Tetragonal LaScTa2O8 from first principles

This crystal was derived from LaScNb2O8 (I-4; itself made from LaNbO4 by substitution) by replacing Nb by Ta.

How was it computed?
Structure relaxed by PBE in the program VASP. Relaxed separately: the machine-learned potential SevenNet-l3i5+D3(BJ).

Computing times, on virtual CPUs of a shared server
Method | k-points | One run
PBE (VASP) | 7×7×7 | 3.4 min on 4 CPUs
SevenNet-l3i5+D3(BJ) | n/a | under 1 s on 1 CPU
One run is the wall time to compute the 12-atom cell from scratch, at fixed geometry with those k-points, plus any analysis of its bands, orbitals and charges, which differs between methods.

A machine-learned potential finds that this structure, once disturbed, distorts and gains at least 18 meV per atom.

Where are the atoms?
The crystal is tetragonal (I-4). Its primitive cell in fractional coordinates:
a, b, c = 6.683, 6.683, 6.683 Å; α, β, γ = 133.68°, 133.68°, 67.59°
O 0.2242 0.6627 0.0561
O 0.9079 0.3173 0.9146
O 0.4027 0.9933 0.0854
O 0.6067 0.1682 0.9439
O 0.6827 0.5973 0.5906
O 0.8318 0.7758 0.4385
O 0.3373 0.3933 0.5615
O 0.0067 0.0921 0.4094
Sc 0 0 0
Ta 0.5 0.5 0
Ta 0.75 0.25 0.5
La 0.25 0.75 0.5

La has 8 O at 2.44 to 2.48 Å; Sc has 8 O at 2.30 to 2.32 Å; Ta has 4 O at 1.89 to 1.90 Å.

What is known of its stability?
At 0 K, SevenNet-l3i5+D3(BJ) finds it unstable against strain.

What does the calculation predict?
Method | Band gap (eV) | Formation energy (eV/atom) | Volume per atom (Å³) | Harmonic-mean electron mass (m_e)
PBE | 3.77 | −3.142 | 12.79 | 3.140
SevenNet-l3i5+D3(BJ) | n/a | −3.184 | 12.51 | n/a

In PBE the gap is indirect; the valence edge is mainly O p; the conduction edge is mainly Ta d and Sc d.